Relaxed structures: Ni5AsTe2

In a sheet of Ni5AsTe2, one As atom in 4 was replaced by P or Bi. All runs used one cell of 32 atoms, in which the atoms and the in-plane lattice relaxed.

A sheet of Ni5AsTe2, relaxed in r2SCAN (our DFT code) (doubtful: the cell's symmetry or starting geometry may have kept it from a lower structure):
32
Lattice="7.4548 0 0 0 7.4548 0 0 0 19.6493" pbc="T T F"
Te 0 0 6.562
Te 3.727 0 6.562
Te 0 3.727 6.562
Te 3.727 3.727 6.562
Ni 1.864 0 8.218
Ni 5.591 0 8.218
Ni 0 1.864 8.218
Ni 3.727 1.864 8.218
Ni 1.864 3.727 8.218
Ni 5.591 3.727 8.218
Ni 0 5.591 8.218
Ni 3.727 5.591 8.218
Ni 0 0 9.825
Ni 3.727 0 9.825
As 1.864 1.864 9.825
As 5.591 1.864 9.825
Ni 0 3.727 9.825
Ni 3.727 3.727 9.825
As 1.864 5.591 9.825
As 5.591 5.591 9.825
Ni 1.864 0 11.431
Ni 5.591 0 11.431
Ni 0 1.864 11.431
Ni 3.727 1.864 11.431
Ni 1.864 3.727 11.431
Ni 5.591 3.727 11.431
Ni 0 5.591 11.431
Ni 3.727 5.591 11.431
Te 0 0 13.088
Te 3.727 0 13.088
Te 0 3.727 13.088
Te 3.727 3.727 13.088

A sheet of Ni5AsTe2, relaxed in PBEsol (our DFT code):
32
Lattice="7.3619 0 0 0 7.3619 0 0 0 19.6493" pbc="T T F"
Te 0 0 6.532
Te 3.681 0 6.532
Te 0 3.681 6.532
Te 3.681 3.681 6.532
Ni 1.84 0 8.198
Ni 5.521 0 8.198
Ni 0 1.84 8.198
Ni 3.681 1.84 8.198
Ni 1.84 3.681 8.198
Ni 5.521 3.681 8.198
Ni 0 5.521 8.198
Ni 3.681 5.521 8.198
Ni 0 0 9.825
Ni 3.681 0 9.825
As 1.84 1.84 9.825
As 5.521 1.84 9.825
Ni 0 3.681 9.825
Ni 3.681 3.681 9.825
As 1.84 5.521 9.825
As 5.521 5.521 9.825
Ni 1.84 0 11.452
Ni 5.521 0 11.452
Ni 0 1.84 11.452
Ni 3.681 1.84 11.452
Ni 1.84 3.681 11.452
Ni 5.521 3.681 11.452
Ni 0 5.521 11.452
Ni 3.681 5.521 11.452
Te 0 0 13.117
Te 3.681 0 13.117
Te 0 3.681 13.117
Te 3.681 3.681 13.117

A sheet of Ni5AsTe2, relaxed in r2SCAN+rVV10+SOC (our DFT code):
32
Lattice="7.3917 0 0 0 7.3917 0 0 0 19.6493" pbc="T T F"
Te 0 0 6.538
Te 3.696 0 6.538
Te 0 3.696 6.538
Te 3.696 3.696 6.538
Ni 1.848 0 8.207
Ni 5.544 0 8.207
Ni 0 1.848 8.207
Ni 3.696 1.848 8.207
Ni 1.848 3.696 8.207
Ni 5.544 3.696 8.207
Ni 0 5.544 8.207
Ni 3.696 5.544 8.207
Ni 0 0 9.825
Ni 3.696 0 9.825
As 1.848 1.848 9.825
As 5.544 1.848 9.825
Ni 0 3.696 9.825
Ni 3.696 3.696 9.825
As 1.848 5.544 9.825
As 5.544 5.544 9.825
Ni 1.848 0 11.442
Ni 5.544 0 11.442
Ni 0 1.848 11.442
Ni 3.696 1.848 11.442
Ni 1.848 3.696 11.442
Ni 5.544 3.696 11.442
Ni 0 5.544 11.442
Ni 3.696 5.544 11.442
Te 0 0 13.112
Te 3.696 0 13.112
Te 0 3.696 13.112
Te 3.696 3.696 13.112

A sheet of Ni5AsTe2, relaxed in LDA (CP2K):
32
Lattice="7.2426 0 0 0 7.2426 0 0 0 19.6493" pbc="T T F"
Te 0 0 6.485
Te 3.621 0 6.485
Te 0 3.621 6.485
Te 3.621 3.621 6.485
Ni 1.811 0 8.205
Ni 5.432 0 8.205
Ni 0 1.811 8.205
Ni 3.621 1.811 8.205
Ni 1.811 3.621 8.205
Ni 5.432 3.621 8.205
Ni 0 5.432 8.205
Ni 3.621 5.432 8.205
Ni 0 0 9.825
Ni 3.621 0 9.825
As 1.811 1.811 9.825
As 5.432 1.811 9.825
Ni 0 3.621 9.825
Ni 3.621 3.621 9.825
As 1.811 5.432 9.825
As 5.432 5.432 9.825
Ni 1.811 0 11.445
Ni 5.432 0 11.445
Ni 0 1.811 11.445
Ni 3.621 1.811 11.445
Ni 1.811 3.621 11.445
Ni 5.432 3.621 11.445
Ni 0 5.432 11.445
Ni 3.621 5.432 11.445
Te 0 0 13.165
Te 3.621 0 13.165
Te 0 3.621 13.165
Te 3.621 3.621 13.165

P substituting for As in a sheet of Ni5AsTe2, 1 in 4, relaxed in r2SCAN (our DFT code) (doubtful: the reference from which the result counts may be unsound):
32
Lattice="7.6991 0 0 0 7.6991 0 0 0 19.6493" pbc="T T F"
Te 0.043 0.043 6.771
Te 3.807 0.043 6.771
Te 0.043 3.807 6.771
Te 3.807 3.807 6.771
Ni 5.774 0.104 8.24
Ni 5.774 3.745 8.24
Ni 0.104 5.774 8.24
Ni 3.745 5.774 8.24
Ni 1.925 0.099 8.49
Ni 0.099 1.925 8.49
Ni 3.751 1.925 8.49
Ni 1.925 3.751 8.49
P 1.925 1.925 9.825
As 5.774 1.925 9.825
Ni 3.986 3.986 9.825
Ni 7.563 3.986 9.825
As 1.925 5.774 9.825
As 5.774 5.774 9.825
Ni 3.986 7.563 9.825
Ni 7.563 7.563 9.825
Ni 1.925 0.099 11.159
Ni 0.099 1.925 11.159
Ni 3.751 1.925 11.159
Ni 1.925 3.751 11.159
Ni 5.774 0.104 11.409
Ni 5.774 3.745 11.409
Ni 0.104 5.774 11.409
Ni 3.745 5.774 11.409
Te 0.043 0.043 12.878
Te 3.807 0.043 12.878
Te 0.043 3.807 12.878
Te 3.807 3.807 12.878

P substituting for As in a sheet of Ni5AsTe2, 1 in 4, relaxed in PBEsol (our DFT code):
32
Lattice="7.6001 0 0 0 7.6001 0 0 0 19.6493" pbc="T T F"
Te 0.059 0.059 6.737
Te 3.741 0.059 6.737
Te 0.059 3.741 6.737
Te 3.741 3.741 6.737
Ni 5.7 0.128 8.185
Ni 5.7 3.672 8.185
Ni 0.128 5.7 8.185
Ni 3.672 5.7 8.185
Ni 1.9 0.094 8.487
Ni 0.094 1.9 8.487
Ni 3.707 1.9 8.487
Ni 1.9 3.707 8.487
P 1.9 1.9 9.825
As 5.7 1.9 9.825
Ni 3.964 3.964 9.825
Ni 7.436 3.964 9.825
As 1.9 5.7 9.825
As 5.7 5.7 9.825
Ni 3.964 7.436 9.825
Ni 7.436 7.436 9.825
Ni 1.9 0.094 11.162
Ni 0.094 1.9 11.162
Ni 3.707 1.9 11.162
Ni 1.9 3.707 11.162
Ni 5.7 0.128 11.464
Ni 5.7 3.672 11.464
Ni 0.128 5.7 11.464
Ni 3.672 5.7 11.464
Te 0.059 0.059 12.912
Te 3.741 0.059 12.912
Te 0.059 3.741 12.912
Te 3.741 3.741 12.912

P substituting for As in a sheet of Ni5AsTe2, 1 in 4, relaxed in r2SCAN+rVV10+SOC (our DFT code):
32
Lattice="7.634 0 0 0 7.634 0 0 0 19.6493" pbc="T T F"
Te 0.044 0.044 6.747
Te 3.772 0.044 6.747
Te 0.044 3.772 6.747
Te 3.772 3.772 6.747
Ni 5.725 0.095 8.23
Ni 5.725 3.722 8.23
Ni 0.095 5.725 8.23
Ni 3.722 5.725 8.23
Ni 1.908 0.093 8.481
Ni 0.093 1.908 8.481
Ni 3.724 1.908 8.481
Ni 1.908 3.724 8.481
P 1.908 1.908 9.825
As 5.725 1.908 9.825
Ni 3.951 3.951 9.825
Ni 7.5 3.951 9.825
As 1.908 5.725 9.825
As 5.725 5.725 9.825
Ni 3.951 7.5 9.825
Ni 7.5 7.5 9.825
Ni 1.908 0.093 11.168
Ni 0.093 1.908 11.168
Ni 3.724 1.908 11.168
Ni 1.908 3.724 11.168
Ni 5.725 0.095 11.42
Ni 5.725 3.722 11.42
Ni 0.095 5.725 11.42
Ni 3.722 5.725 11.42
Te 0.044 0.044 12.903
Te 3.772 0.044 12.903
Te 0.044 3.772 12.903
Te 3.772 3.772 12.903

P substituting for As in a sheet of Ni5AsTe2, 1 in 4, relaxed in LDA (CP2K):
32
Lattice="7.4732 0 0 0 7.4732 0 0 0 19.6493" pbc="T T F"
Te 0.059 0.059 6.689
Te 3.678 0.059 6.689
Te 0.059 3.678 6.689
Te 3.678 3.678 6.689
Ni 5.605 0.075 8.213
Ni 5.605 3.661 8.213
Ni 0.075 5.605 8.213
Ni 3.661 5.605 8.213
Ni 1.868 0.079 8.481
Ni 0.079 1.868 8.481
Ni 3.657 1.868 8.481
Ni 1.868 3.657 8.481
P 1.868 1.868 9.825
As 5.605 1.868 9.825
Ni 3.875 3.875 9.825
Ni 7.335 3.875 9.825
As 1.868 5.605 9.825
As 5.605 5.605 9.825
Ni 3.875 7.335 9.825
Ni 7.335 7.335 9.825
Ni 1.868 0.079 11.169
Ni 0.079 1.868 11.169
Ni 3.657 1.868 11.169
Ni 1.868 3.657 11.169
Ni 5.605 0.075 11.437
Ni 5.605 3.661 11.437
Ni 0.075 5.605 11.437
Ni 3.661 5.605 11.437
Te 0.059 0.059 12.96
Te 3.678 0.059 12.96
Te 0.059 3.678 12.96
Te 3.678 3.678 12.96

Bi substituting for As in a sheet of Ni5AsTe2, 1 in 4, relaxed in r2SCAN (our DFT code) (doubtful: the reference from which the result counts may be unsound):
32
Lattice="7.8984 0 0 0 7.8984 0 0 0 19.6493" pbc="T T F"
Te 3.967 3.967 6.821
Te 7.881 3.967 6.821
Te 3.967 7.881 6.821
Te 7.881 7.881 6.821
Ni 4.253 1.975 8.234
Ni 7.595 1.975 8.234
Ni 1.975 4.253 8.234
Ni 1.975 7.595 8.234
Ni 5.924 4.026 8.442
Ni 4.026 5.924 8.442
Ni 7.822 5.924 8.442
Ni 5.924 7.822 8.442
Ni 0.089 0.089 9.825
Ni 3.861 0.089 9.825
Bi 1.975 1.975 9.825
As 5.924 1.975 9.825
Ni 0.089 3.861 9.825
Ni 3.861 3.861 9.825
As 1.975 5.924 9.825
As 5.924 5.924 9.825
Ni 5.924 4.026 11.208
Ni 4.026 5.924 11.208
Ni 7.822 5.924 11.208
Ni 5.924 7.822 11.208
Ni 4.253 1.975 11.416
Ni 7.595 1.975 11.416
Ni 1.975 4.253 11.416
Ni 1.975 7.595 11.416
Te 3.967 3.967 12.828
Te 7.881 3.967 12.828
Te 3.967 7.881 12.828
Te 7.881 7.881 12.828

Bi substituting for As in a sheet of Ni5AsTe2, 1 in 4, relaxed in PBEsol (our DFT code):
32
Lattice="7.8273 0 0 0 7.8273 0 0 0 19.6493" pbc="T T F"
Te 3.933 3.933 6.809
Te 7.808 3.933 6.809
Te 3.933 7.808 6.809
Te 7.808 7.808 6.809
Ni 4.239 1.957 8.208
Ni 7.502 1.957 8.208
Ni 1.957 4.239 8.208
Ni 1.957 7.502 8.208
Ni 5.87 3.997 8.431
Ni 3.997 5.87 8.431
Ni 7.744 5.87 8.431
Ni 5.87 7.744 8.431
Ni 0.096 0.096 9.825
Ni 3.817 0.096 9.825
Bi 1.957 1.957 9.825
As 5.87 1.957 9.825
Ni 0.096 3.817 9.825
Ni 3.817 3.817 9.825
As 1.957 5.87 9.825
As 5.87 5.87 9.825
Ni 5.87 3.997 11.218
Ni 3.997 5.87 11.218
Ni 7.744 5.87 11.218
Ni 5.87 7.744 11.218
Ni 4.239 1.957 11.441
Ni 7.502 1.957 11.441
Ni 1.957 4.239 11.441
Ni 1.957 7.502 11.441
Te 3.933 3.933 12.841
Te 7.808 3.933 12.841
Te 3.933 7.808 12.841
Te 7.808 7.808 12.841

Bi substituting for As in a sheet of Ni5AsTe2, 1 in 4, relaxed in r2SCAN+rVV10+SOC (our DFT code):
32
Lattice="7.8176 0 0 0 7.8176 0 0 0 19.6493" pbc="T T F"
Te 3.927 3.927 6.788
Te 7.8 3.927 6.788
Te 3.927 7.8 6.788
Te 7.8 7.8 6.788
Ni 4.207 1.954 8.219
Ni 7.52 1.954 8.219
Ni 1.954 4.207 8.219
Ni 1.954 7.52 8.219
Ni 5.863 3.987 8.426
Ni 3.987 5.863 8.426
Ni 7.739 5.863 8.426
Ni 5.863 7.739 8.426
Ni 0.086 0.086 9.825
Ni 3.823 0.086 9.825
Bi 1.954 1.954 9.825
As 5.863 1.954 9.825
Ni 0.086 3.823 9.825
Ni 3.823 3.823 9.825
As 1.954 5.863 9.825
As 5.863 5.863 9.825
Ni 5.863 3.987 11.223
Ni 3.987 5.863 11.223
Ni 7.739 5.863 11.223
Ni 5.863 7.739 11.223
Ni 4.207 1.954 11.43
Ni 7.52 1.954 11.43
Ni 1.954 4.207 11.43
Ni 1.954 7.52 11.43
Te 3.927 3.927 12.862
Te 7.8 3.927 12.862
Te 3.927 7.8 12.862
Te 7.8 7.8 12.862

Bi substituting for As in a sheet of Ni5AsTe2, 1 in 4, relaxed in LDA (CP2K):
32
Lattice="7.7086 0 0 0 7.7086 0 0 0 19.6493" pbc="T T F"
Te 3.878 3.878 6.764
Te 7.685 3.878 6.764
Te 3.878 7.685 6.764
Te 7.685 7.685 6.764
Ni 4.147 1.927 8.228
Ni 7.416 1.927 8.228
Ni 1.927 4.147 8.228
Ni 1.927 7.416 8.228
Ni 5.781 3.924 8.44
Ni 3.924 5.781 8.44
Ni 7.639 5.781 8.44
Ni 5.781 7.639 8.44
Ni 0.079 0.079 9.825
Ni 3.775 0.079 9.825
Bi 1.927 1.927 9.825
As 5.781 1.927 9.825
Ni 0.079 3.775 9.825
Ni 3.775 3.775 9.825
As 1.927 5.781 9.825
As 5.781 5.781 9.825
Ni 5.781 3.924 11.21
Ni 3.924 5.781 11.21
Ni 7.639 5.781 11.21
Ni 5.781 7.639 11.21
Ni 4.147 1.927 11.421
Ni 7.416 1.927 11.421
Ni 1.927 4.147 11.421
Ni 1.927 7.416 11.421
Te 3.878 3.878 12.885
Te 7.685 3.878 12.885
Te 3.878 7.685 12.885
Te 7.685 7.685 12.885
